Relaxed structures: W2RuAl5

In W2RuAl5, one Al atom in 20 (next to 8 Al and 4 W) was replaced by Zn, Hg or Pb. All runs used one cell of 32 atoms, in which the atoms and the lattice relaxed.

Zn substituting for Al (next to 8 Al and 4 W) in W2RuAl5 (P4/mmm), 1 in 20, relaxed in r2SCAN:
{"group": "I4/mmm", "cell": {"a": 7.593, "c": 16.379}, "sites": [["Al", "2a", 0, 0, 0], ["Al", "4c", 0, 0.5, 0], ["Al", "16n", 0, 0.2498, 0.373], ["Al", "16n", 0, 0.2499, 0.1284], ["Ru", "8f", 0.25, 0.25, 0.25], ["W", "4d", 0, 0.5, 0.25], ["W", "4e", 0, 0, 0.2509], ["W", "8h", 0.2465, 0.2465, 0], ["Zn", "2b", 0, 0, 0.5]]}

Hg substituting for Al (next to 8 Al and 4 W) in W2RuAl5 (P4/mmm), 1 in 20, relaxed in r2SCAN:
{"group": "I4/mmm", "cell": {"a": 7.647, "c": 16.368}, "sites": [["Al", "2a", 0, 0, 0], ["Al", "4c", 0, 0.5, 0], ["Al", "16n", 0, 0.2489, 0.1293], ["Al", "16n", 0, 0.2536, 0.3719], ["Hg", "2b", 0, 0, 0.5], ["Ru", "8f", 0.25, 0.25, 0.25], ["W", "4d", 0, 0.5, 0.25], ["W", "4e", 0, 0, 0.2521], ["W", "8h", 0.2374, 0.2374, 0]]}

Pb substituting for Al (next to 8 Al and 4 W) in W2RuAl5 (P4/mmm), 1 in 20, relaxed in r2SCAN:
{"group": "I4/mmm", "cell": {"a": 7.655, "c": 16.516}, "sites": [["Al", "2a", 0, 0, 0], ["Al", "4c", 0, 0.5, 0], ["Al", "16n", 0, 0.2478, 0.1292], ["Al", "16n", 0, 0.2564, 0.3688], ["Pb", "2b", 0, 0, 0.5], ["Ru", "8f", 0.25, 0.25, 0.25], ["W", "4d", 0, 0.5, 0.25], ["W", "4e", 0, 0, 0.2514], ["W", "8h", 0.2386, 0.2386, 0]]}
